Crystal record: Ta2Ni3Ga (P63/mmc)

The starting structure is Materials Project mp-1218018.

VASP relaxed the atoms and the lattice in PBE, with PBE PAW potentials (Ni_pv, Ga_d, Ta_pv), a 520 eV cutoff, Gaussian smearing of 0.1 eV and 6×6×4 k-points along the computed cell's own vectors. The spins are collinear and spin–orbit coupling is left out, so no moment has an orbital part. An atom's moment is the part within a sphere round it, so the atoms' moments needn't add up to the cell's.

Computing times, on virtual CPUs of a shared server
Method | k-points | Work | Runs | Total CPU time
PBE (VASP) | 6×6×4 | 1 cell of 12 atoms, relaxed | 6 | 4 h
A total includes any relaxation, mostly from another method's geometry, and further runs for band edges, spin states, other properties or references, whose cells and meshes can differ.

The PBE formation energy is against the pure elements, each relaxed by the same method, and has no fitted corrections. In a test on known compounds, such values lay typically 0.05 eV per atom from measured enthalpies, and over 0.18 in one case of ten. It doesn't show whether the crystal is stable against other compounds.

The crystal is hexagonal (P63/mmc). Its 12-atom cell in JSON:
{"lattice_angstrom": [[4.9057, 0.0, 0.0], [-2.4529, 4.2485, 0.0], [0.0, 0.0, 7.7537]], "species": ["Ni", "Ni", "Ni", "Ni", "Ni", "Ni", "Ga", "Ga", "Ta", "Ta", "Ta", "Ta"], "fractional": [[0.1718, 0.3436, 0.75], [0.6564, 0.8282, 0.75], [0.1718, 0.8282, 0.75], [0.8282, 0.6564, 0.25], [0.3436, 0.1718, 0.25], [0.8282, 0.1718, 0.25], [0.0, 0.0, 0.0], [0.0, 0.0, 0.5], [0.6667, 0.3333, 0.9437], [0.3333, 0.6667, 0.0563], [0.3333, 0.6667, 0.4437], [0.6667, 0.3333, 0.5563]]}

Spin moments in μB, in the same order of atoms:
PBE: 0.00 0.00 0.00 0.00 0.00 0.00 0.00 0.00 0.00 0.00 0.00 0.00

Net spin moment of the 12-atom cell: PBE gives 0.00 μB
Formation energy: PBE gives −0.309 eV/atom
Volume: PBE gives 13.47 Å³ per atom

In PBE the state given has no atom with a moment of 0.1 μB or more, and no gap or one of under 0.1 eV. Its spins started with sizes of 1.5 μB on Ni. The crystal was first relaxed from a start with parallel spins, and two other patterns of signs were then tried at that geometry. Both ended with much the same moments as the first. An order that wasn't tried may lie lower. The relaxation kept the symmetry of the atoms and their starting spins. Any distortions of under 0.02 Å were then averaged out.

The measured lattice constant a is 4.873 Å (Heletta et al., 2019), while PBE gives 4.906 Å. The measured lattice constant c is 7.899 Å (Heletta et al., 2019), while PBE gives 7.754 Å.